Relaxed structures: Ta2Ru

In Ta2Ru, every Ta atom was replaced by V, Nb or Mo. Each began in the structure of Ta2Ru, and the atoms and the lattice relaxed within its symmetry.

Ta2Ru (I4/mmm), relaxed in LDA (GPAW):
{"group": "I4/mmm", "cell": {"a": 3.15, "c": 9.573}, "sites": [["Ru", "2a", 0, 0, 0], ["Ta", "4e", 0, 0, 0.3371]]}

Ta2Ru (I4/mmm), relaxed in rMS-RPBEl (VASP):
{"group": "I4/mmm", "cell": {"a": 3.18, "c": 9.722}, "sites": [["Ru", "2a", 0, 0, 0], ["Ta", "4e", 0, 0, 0.3366]]}

Ta2Ru (I4/mmm), relaxed in revTPSS (VASP):
{"group": "I4/mmm", "cell": {"a": 3.176, "c": 9.698}, "sites": [["Ru", "2a", 0, 0, 0], ["Ta", "4e", 0, 0, 0.3368]]}

Ta2Ru (I4/mmm), relaxed in HSE06 (VASP):
{"group": "I4/mmm", "cell": {"a": 3.16, "c": 9.823}, "sites": [["Ru", "2a", 0, 0, 0], ["Ta", "4e", 0, 0, 0.3365]]}

V2Ru (I4/mmm), relaxed in revTPSS (VASP):
{"group": "I4/mmm", "cell": {"a": 2.955, "c": 8.997}, "sites": [["Ru", "2a", 0, 0, 0], ["V", "4e", 0, 0, 0.3305]]}

Nb2Ru (I4/mmm), relaxed in LDA (GPAW):
{"group": "I4/mmm", "cell": {"a": 3.16, "c": 9.483}, "sites": [["Nb", "4e", 0, 0, 0.3365], ["Ru", "2a", 0, 0, 0]]}

Nb2Ru (I4/mmm), relaxed in rMS-RPBEl (VASP):
{"group": "I4/mmm", "cell": {"a": 3.198, "c": 9.661}, "sites": [["Nb", "4e", 0, 0, 0.3365], ["Ru", "2a", 0, 0, 0]]}

Nb2Ru (I4/mmm), relaxed in revTPSS (VASP):
{"group": "I4/mmm", "cell": {"a": 3.191, "c": 9.626}, "sites": [["Nb", "4e", 0, 0, 0.3365], ["Ru", "2a", 0, 0, 0]]}

Nb2Ru (I4/mmm), relaxed in HSE06 (VASP):
{"group": "I4/mmm", "cell": {"a": 3.179, "c": 9.669}, "sites": [["Nb", "4e", 0, 0, 0.3366], ["Ru", "2a", 0, 0, 0]]}

Mo2Ru (I4/mmm), unstable to distortion according to a learned potential, relaxed in LDA (GPAW):
{"group": "I4/mmm", "cell": {"a": 3.101, "c": 9.069}, "sites": [["Mo", "4e", 0, 0, 0.3281], ["Ru", "2a", 0, 0, 0]]}

Mo2Ru (I4/mmm), unstable to distortion according to a learned potential, relaxed in rMS-RPBEl (VASP):
{"group": "I4/mmm", "cell": {"a": 3.134, "c": 9.242}, "sites": [["Mo", "4e", 0, 0, 0.3275], ["Ru", "2a", 0, 0, 0]]}

Mo2Ru (I4/mmm), unstable to distortion according to a learned potential, relaxed in revTPSS (VASP):
{"group": "I4/mmm", "cell": {"a": 3.131, "c": 9.206}, "sites": [["Mo", "4e", 0, 0, 0.3281], ["Ru", "2a", 0, 0, 0]]}

Mo2Ru (I4/mmm), held on the lattice of Ta2Ru, relaxed in r2SCAN (VASP):
{"group": "I4/mmm", "cell": {"a": 3.185, "c": 9.779}, "sites": [["Mo", "4e", 0, 0, 0.3257], ["Ru", "2a", 0, 0, 0]]}

Mo2Ru (I4/mmm), held on the lattice of Ta2Ru, relaxed in PBEsol (VASP):
{"group": "I4/mmm", "cell": {"a": 3.172, "c": 9.667}, "sites": [["Mo", "4e", 0, 0, 0.3262], ["Ru", "2a", 0, 0, 0]]}

Mo2Ru (I4/mmm), held on the lattice of Ta2Ru, relaxed in LDA (GPAW):
{"group": "I4/mmm", "cell": {"a": 3.15, "c": 9.573}, "sites": [["Mo", "4e", 0, 0, 0.3264], ["Ru", "2a", 0, 0, 0]]}

Mo2Ru (I4/mmm), held on the lattice of Ta2Ru, relaxed in rMS-RPBEl (VASP):
{"group": "I4/mmm", "cell": {"a": 3.179, "c": 9.723}, "sites": [["Mo", "4e", 0, 0, 0.326], ["Ru", "2a", 0, 0, 0]]}

Mo2Ru (I4/mmm), held on the lattice of Ta2Ru, relaxed in revTPSS (VASP):
{"group": "I4/mmm", "cell": {"a": 3.175, "c": 9.7}, "sites": [["Mo", "4e", 0, 0, 0.3266], ["Ru", "2a", 0, 0, 0]]}
